Relaxed structures: RuCoAl4

The amount of Ge in RuCoAl4 was varied, by putting it in place of one Al atom (4-fold site) in cells of 24 and 6 atoms. In each cell the atoms and the lattice relaxed.

RuCoAl4 (R-3m), relaxed in PBE (VASP):
{"group": "R-3m", "cell": {"a": 4.074, "c": 19.983}, "sites": [["Al", "6c", 0, 0, 0.1219], ["Al", "6c", 0, 0, 0.3719], ["Co", "3a", 0, 0, 0], ["Ru", "3b", 0, 0, 0.5]]}

RuCoAl4 (R-3m), relaxed in r2SCAN (VASP):
{"group": "R-3m", "cell": {"a": 4.044, "c": 19.846}, "sites": [["Al", "6c", 0, 0, 0.1215], ["Al", "6c", 0, 0, 0.3717], ["Co", "3a", 0, 0, 0], ["Ru", "3b", 0, 0, 0.5]]}

Ge substituting for Al (4-fold site) in RuCoAl4 (R-3m), 6.25% Ge, relaxed in PBE (VASP):
{"group": "R3m", "cell": {"a": 8.074, "c": 20.307}, "sites": [["Al", "3a", 0, 0, 0.1283], ["Al", "3a", 0, 0, 0.3705], ["Al", "3a", 0, 0, 0.6281], ["Al", "9b", 0.0001, 0.5, 0.3744], ["Al", "9b", 0.0143, 0.5072, 0.874], ["Al", "9b", 0.0162, 0.5081, 0.1156], ["Al", "9b", 0.1685, 0.337, 0.9618], ["Co", "3a", 0, 0, 0.0068], ["Co", "9b", 0.168, 0.3361, 0.3299], ["Ge", "3a", 0, 0, 0.8945], ["Ru", "3a", 0, 0, 0.5035], ["Ru", "9b", 0.0311, 0.5155, 0.5004]]}

Ge substituting for Al (4-fold site) in RuCoAl4 (R-3m), 25% Ge, relaxed in PBE (VASP) (doubtful):
6
Lattice="-4.0849 0 0 2.0424 -3.5376 0 2.0424 1.1792 6.6334" pbc="T T T"
Co 0 0 0.106
Al -2.042 -1.179 0.639
Ge 0 0 2.498
Ru -2.042 -1.179 3.221
Al 0 -2.358 4.318
Al 2.042 -1.179 5.802

Ge substituting for Al (4-fold site) in RuCoAl4 (R-3m), 25% Ge, relaxed in r2SCAN (VASP):
6
Lattice="-4.0622 0 0 2.0311 -3.518 0 2.0311 1.1727 6.5525" pbc="T T T"
Co 0 0 0.132
Al -2.031 -1.173 0.59
Ge 0 0 2.498
Ru -2.031 -1.173 3.156
Al 0 -2.345 4.28
Al 2.031 -1.173 5.724
